Crystal record: ScCu2AlO4 (P312)

This crystal was derived from ScCu2GaO4 (P-3m1; itself made from CuGaO2 by substitution) by rearranging the Sc and Ga atoms into a pattern of space group P312, then replacing Ga by Al.

We optimised the atoms and lattice with plane-wave PBEsol in VASP, keeping the symmetry. For comparison we relaxed it with the machine-learned potential SevenNet-0.

Computing times, on virtual CPUs of a shared server
Method | k-points | One run
PBEsol (VASP) | 4×4×2 | 4.7 min on 1 CPU
SevenNet-0 | n/a | under 1 s on 1 CPU
One run is the wall time to compute the 24-atom cell from scratch, at fixed geometry with those k-points, plus any analysis of its bands, orbitals and charges, which differs between methods.

In PBEsol, the valence edge lies off the points of symmetry and was only roughly located, which at times puts the hole mass 10% or more off.

Property | PBEsol | SevenNet-0
Band gap (eV) | 2.18 | n/a
Formation energy (eV/atom) | −2.258 | −2.227
Volume per atom (Å³) | 11.23 | 11.62
Bulk modulus (GPa) | n/a | 138
Harmonic-mean hole mass (m_e) | 3.66 | n/a

In PBEsol the gap is nearly direct; the valence edge is mainly Cu d.

At 0 K, SevenNet-0 finds no imaginary vibration at the zone centre.

data_ScCu2AlO4
_symmetry_space_group_name_H-M 'P312'
_symmetry_Int_Tables_number 149
_cell_length_a 5.25
_cell_length_b 5.25
_cell_length_c 11.294
_cell_angle_alpha 90
_cell_angle_beta 90
_cell_angle_gamma 120
loop_
_atom_site_label
_atom_site_fract_x
_atom_site_fract_y
_atom_site_fract_z
O1 0.0257 0.3588 0.4099
O2 0.3589 0.0002 0.0853
Sc1 0 0 0.5
Sc2 0.6667 0.3333 0.5
Al1 0.3333 0.6667 0.5
Cu1 0.0104 0.3547 0.2479
Sc3 0 0 0
Al2 0.6667 0.3333 0
Al3 0.3333 0.6667 0

Sc has 6 O at 2.09 to 2.12 Å; Al has 6 O at 1.91 to 1.94 Å.